Relaxed structures: MgCd2S2Se

In strained MgCd2S2Se, one S atom in 8 (next to 3 Cd and 1 Mg) was replaced by P, Cl or Br. All runs used one cell of 24 atoms, in which the atoms and the lattice normal to the strained plane relaxed.

P substituting for S (next to 3 Cd and 1 Mg) in MgCd2S2Se (Cm), under -2.4% of biaxial strain in the (11-20) plane (on the ordered crystal's own axes), 1 in 8, spin-polarized, relaxed in PBEsol (VASP):
24
Lattice="0 -7.0055 4.26 0 7.0055 4.26 -9.8876 0 -4.26" pbc="T T T"
Mg -3.306 -2.312 0
Se -7.47 -0.042 0
Cd -0.163 0.022 0
Cd -6.417 2.327 0
S -3.928 2.328 0
Mg -3.314 -5.803 2.133
Se -7.41 -3.581 2.142
Cd -6.483 -1.165 2.114
S -3.984 -1.166 2.099
Mg -3.314 1.202 2.127
S -0.89 1.162 2.129
Se -7.41 3.425 2.118
Cd -6.483 5.841 2.146
Cd -0.147 -3.424 2.181
S -3.984 5.84 2.161
P -0.945 -2.363 4.26
Mg -3.415 -2.254 4.26
Se -7.43 -0.056 4.26
Cd -0.205 0.011 4.26
Cd -6.437 2.337 4.26
S -3.935 2.311 4.26
S -0.882 4.627 4.26
Cd -0.147 -3.424 6.339
S -0.89 1.162 6.391

Cl substituting for S (next to 3 Cd and 1 Mg) in MgCd2S2Se (Cm), under -2.4% of biaxial strain in the (11-20) plane (on the ordered crystal's own axes), 1 in 8, relaxed in PBEsol (VASP):
24
Lattice="0 -7.0055 4.3256 0 7.0055 4.3256 -9.8876 0 -4.3256" pbc="T T T"
Mg -3.388 -2.312 0
Se -7.411 -0.098 0
Cd -6.454 2.324 0
S -3.927 2.288 0
S -3.932 5.795 2.148
Cd -6.451 5.859 2.145
Mg -3.367 -5.812 2.151
Se -7.405 -3.56 2.166
S -3.932 -1.21 2.178
Cd -6.451 -1.147 2.181
S -0.943 1.149 2.155
Mg -3.367 1.193 2.174
Se -7.405 3.446 2.16
Cd -0.105 3.495 2.346
Cd -0.121 -6.893 4.326
Cl -0.963 -2.376 4.326
Mg -3.42 -2.325 4.326
Se -7.411 -0.052 4.326
Cd -0.106 0.204 4.326
S -3.949 2.302 4.326
Cd -6.464 2.355 4.326
S -0.967 4.742 4.326
Cd -0.105 3.495 6.306
S -0.943 1.149 6.496

Br substituting for S (next to 3 Cd and 1 Mg) in MgCd2S2Se (Cm), under -2.4% of biaxial strain in the (11-20) plane (on the ordered crystal's own axes), 1 in 8, relaxed in PBEsol (VASP):
24
Lattice="0 -7.0055 4.3563 0 7.0055 4.3563 -9.8876 0 -4.3563" pbc="T T T"
Mg -3.408 -2.311 0
Se -7.403 -0.102 0
Cd -6.441 2.314 0
S -3.92 2.275 0
Mg -3.374 -5.811 2.163
Se -7.379 -3.573 2.189
S -3.944 -1.209 2.188
Cd -6.467 -1.141 2.197
S -0.951 1.148 2.165
Mg -3.374 1.195 2.194
Se -7.379 3.433 2.167
S -3.944 5.796 2.168
Cd -6.467 5.865 2.159
Cd -0.07 3.466 2.431
Cd -0.126 -6.879 4.356
Br -0.901 -2.384 4.356
Mg -3.52 -2.319 4.356
Se -7.415 -0.057 4.356
Cd -0.086 0.29 4.356
S -3.947 2.296 4.356
Cd -6.467 2.352 4.356
S -0.983 4.754 4.356
Cd -0.07 3.466 6.281
S -0.951 1.148 6.548
